Relaxed structures: VIr3

One point defect at a time was put into VIr3: Ir-on-V antisite; H interstitial; O interstitial. The perfect cell has 32 atoms. Its lattice was held, and the atoms relaxed.

A neutral Ir-on-V antisite in VIr3 (Pm-3m), 32-atom cell, relaxed in r2SCAN:
{"group": "Pm-3m", "cell": {"a": 7.619}, "sites": [["Ir", "1a", 0, 0, 0], ["Ir", "12i", 0, 0.2515, 0.2515], ["Ir", "12j", 0.2507, 0.2507, 0.5], ["V", "1b", 0.5, 0.5, 0.5], ["V", "3c", 0, 0.5, 0.5], ["V", "3d", 0, 0, 0.5]]}

A neutral Ir-on-V antisite in VIr3 (Pm-3m), 32-atom cell, relaxed in PBEsol:
{"group": "Pm-3m", "cell": {"a": 7.588}, "sites": [["Ir", "1a", 0, 0, 0], ["Ir", "12i", 0, 0.2515, 0.2515], ["Ir", "12j", 0.2506, 0.2506, 0.5], ["V", "1b", 0.5, 0.5, 0.5], ["V", "3c", 0, 0.5, 0.5], ["V", "3d", 0, 0, 0.5]]}

A neutral Ir-on-V antisite in VIr3 (Pm-3m), 32-atom cell, relaxed in r2SCAN+rVV10:
{"group": "Pm-3m", "cell": {"a": 7.599}, "sites": [["Ir", "1a", 0, 0, 0], ["Ir", "12i", 0, 0.2515, 0.2515], ["Ir", "12j", 0.2507, 0.2507, 0.5], ["V", "1b", 0.5, 0.5, 0.5], ["V", "3c", 0, 0.5, 0.5], ["V", "3d", 0, 0, 0.5]]}

A neutral H interstitial in VIr3 (Pm-3m), 32-atom cell, relaxed in r2SCAN:
{"group": "P4/mmm", "cell": {"a": 7.619, "c": 7.619}, "sites": [["H", "1a", 0, 0, 0], ["Ir", "4l", 0, 0.2549, 0], ["Ir", "4m", 0, 0.2495, 0.5], ["Ir", "4n", 0.25, 0.5, 0], ["Ir", "4o", 0.2499, 0.5, 0.5], ["Ir", "8r", 0.2505, 0.2505, 0.2503], ["V", "2g", 0, 0, 0.2637], ["V", "2h", 0.5, 0.5, 0.2517], ["V", "4i", 0, 0.5, 0.2474]]}

A neutral H interstitial in VIr3 (Pm-3m), 32-atom cell, relaxed in PBEsol:
{"group": "P4/mmm", "cell": {"a": 7.588, "c": 7.588}, "sites": [["H", "1a", 0, 0, 0], ["Ir", "4l", 0, 0.2549, 0], ["Ir", "4m", 0, 0.2496, 0.5], ["Ir", "4n", 0.2501, 0.5, 0], ["Ir", "4o", 0.2499, 0.5, 0.5], ["Ir", "8r", 0.2505, 0.2505, 0.2503], ["V", "2g", 0, 0, 0.2629], ["V", "2h", 0.5, 0.5, 0.2511], ["V", "4i", 0, 0.5, 0.2482]]}

A neutral H interstitial in VIr3 (Pm-3m), 32-atom cell, relaxed in r2SCAN+rVV10:
{"group": "P4/mmm", "cell": {"a": 7.599, "c": 7.599}, "sites": [["H", "1a", 0, 0, 0], ["Ir", "4l", 0, 0.2549, 0], ["Ir", "4m", 0, 0.2496, 0.5], ["Ir", "4n", 0.2501, 0.5, 0], ["Ir", "4o", 0.2499, 0.5, 0.5], ["Ir", "8r", 0.2505, 0.2505, 0.2503], ["V", "2g", 0, 0, 0.2632], ["V", "2h", 0.5, 0.5, 0.2514], ["V", "4i", 0, 0.5, 0.2478]]}

A neutral O interstitial in VIr3 (Pm-3m), 32-atom cell, relaxed in r2SCAN:
{"group": "P4/mmm", "cell": {"a": 7.619, "c": 7.619}, "sites": [["Ir", "4l", 0, 0.2753, 0], ["Ir", "4m", 0, 0.2468, 0.5], ["Ir", "4n", 0.2543, 0.5, 0], ["Ir", "4o", 0.2498, 0.5, 0.5], ["Ir", "8r", 0.251, 0.251, 0.251], ["O", "1a", 0, 0, 0], ["V", "2g", 0, 0, 0.2661], ["V", "2h", 0.5, 0.5, 0.249], ["V", "4i", 0, 0.5, 0.248]]}

A neutral O interstitial in VIr3 (Pm-3m), 32-atom cell, relaxed in PBEsol:
{"group": "P4/mmm", "cell": {"a": 7.588, "c": 7.588}, "sites": [["Ir", "4l", 0, 0.2747, 0], ["Ir", "4m", 0, 0.247, 0.5], ["Ir", "4n", 0.2542, 0.5, 0], ["Ir", "4o", 0.2497, 0.5, 0.5], ["Ir", "8r", 0.2511, 0.2511, 0.2511], ["O", "1a", 0, 0, 0], ["V", "2g", 0, 0, 0.2644], ["V", "2h", 0.5, 0.5, 0.2489], ["V", "4i", 0, 0.5, 0.2489]]}

A neutral O interstitial in VIr3 (Pm-3m), 32-atom cell, relaxed in r2SCAN+rVV10:
{"group": "P4/mmm", "cell": {"a": 7.599, "c": 7.599}, "sites": [["Ir", "4l", 0, 0.275, 0], ["Ir", "4m", 0, 0.247, 0.5], ["Ir", "4n", 0.2543, 0.5, 0], ["Ir", "4o", 0.2498, 0.5, 0.5], ["Ir", "8r", 0.251, 0.251, 0.2509], ["O", "1a", 0, 0, 0], ["V", "2g", 0, 0, 0.2657], ["V", "2h", 0.5, 0.5, 0.249], ["V", "4i", 0, 0.5, 0.2484]]}
